Relaxed structures: NbC

Biaxial strain was applied to NbC in the (001) plane. Positive strain is tensile. The atoms and the rest of the lattice relaxed, so that the only stress is the imposed one.

NbC (Fm-3m), -2.4% biaxial strain in the (001) plane, relaxed in PBEsol (GPAW):
{"group": "I4/mmm", "cell": {"a": 3.066, "c": 4.479}, "sites": [["C", "2b", 0, 0, 0.5], ["Nb", "2a", 0, 0, 0]]}

NbC (Fm-3m), -2.4% biaxial strain in the (001) plane, other dimensions held, relaxed in PBEsol (GPAW):
{"group": "I4/mmm", "cell": {"a": 3.066, "c": 4.443}, "sites": [["C", "2b", 0, 0, 0.5], ["Nb", "2a", 0, 0, 0]]}
